Relaxed structures: W3ZrS8

In W3ZrS8, one S atom in 24 (site 1 of 4) was replaced by Cl or Bi. All runs used one cell of 36 atoms, in which the atoms and the lattice relaxed.

Cl substituting for S (site 1 of 4) in W3ZrS8 (P-6m2), 1 in 24, relaxed in PBE+D3(BJ) (VASP):
{"group": "P31m", "cell": {"a": 5.612, "c": 24.116}, "sites": [["Cl", "1a", 0, 0, 0.8163], ["S", "1a", 0, 0, 0.1847], ["S", "1a", 0, 0, 0.3128], ["S", "1a", 0, 0, 0.6882], ["S", "2b", "1/3", "2/3", 0.1847], ["S", "2b", "1/3", "2/3", 0.3128], ["S", "2b", "1/3", "2/3", 0.6843], ["S", "2b", "1/3", "2/3", 0.8143], ["S", "3c", 0, 0.6664, 0.5704], ["S", "3c", 0, 0.6665, 0.936], ["S", "3c", 0, 0.6666, 0.0641], ["S", "3c", 0, 0.667, 0.4323], ["W", "1a", 0, 0, 0], ["W", "2b", "1/3", "2/3", 0], ["W", "3c", 0, 0.6547, 0.7495], ["W", "3c", 0, 0.6667, 0.2487], ["Zr", "1a", 0, 0, 0.5011], ["Zr", "2b", "1/3", "2/3", 0.5008]]}

Bi substituting for S (site 1 of 4) in W3ZrS8 (P-6m2), 1 in 24, relaxed in PBE+D3(BJ) (VASP):
{"group": "P31m", "cell": {"a": 5.626, "c": 24.623}, "sites": [["Bi", "1a", 0, 0, 0.83], ["S", "1a", 0, 0, 0.1877], ["S", "1a", 0, 0, 0.3129], ["S", "1a", 0, 0, 0.6835], ["S", "2b", "1/3", "2/3", 0.1877], ["S", "2b", "1/3", "2/3", 0.3129], ["S", "2b", "1/3", "2/3", 0.6794], ["S", "2b", "1/3", "2/3", 0.8053], ["S", "3c", 0, 0.6519, 0.4301], ["S", "3c", 0, 0.6651, 0.9439], ["S", "3c", 0, 0.6671, 0.0692], ["S", "3c", 0, 0.6797, 0.5651], ["W", "1a", 0, 0, 0.0063], ["W", "2b", "1/3", "2/3", 0.0067], ["W", "3c", 0, 0.6599, 0.7423], ["W", "3c", 0, 0.6667, 0.2503], ["Zr", "1a", 0, 0, 0.4878], ["Zr", "2b", "1/3", "2/3", 0.5025]]}
